Relaxed structures: TiCo2Cu

In TiCo2Cu, every Ti atom was replaced by Nb, Hf, Ta or W. Each began in the structure of TiCo2Cu, and the atoms and the lattice relaxed within its symmetry.

TiCo2Cu (P3m1), spin-polarized, unstable to distortion according to a learned potential, relaxed in PBEsol (VASP):
{"group": "P3m1", "cell": {"a": 2.54, "c": 8.485}, "sites": [["Co", "1b", "1/3", "2/3", 0.6339], ["Co", "1c", "2/3", "1/3", 0.8559], ["Cu", "1c", "2/3", "1/3", 0.3904], ["Ti", "1b", "1/3", "2/3", 0.1199]]}

HfCo2Cu (P3m1), held on the lattice of TiCo2Cu, spin-polarized, relaxed in PBEsol (VASP):
{"group": "P3m1", "cell": {"a": 2.54, "c": 8.485}, "sites": [["Co", "1b", "1/3", "2/3", 0.632], ["Co", "1c", "2/3", "1/3", 0.8476], ["Cu", "1c", "2/3", "1/3", 0.3987], ["Hf", "1b", "1/3", "2/3", 0.1217]]}
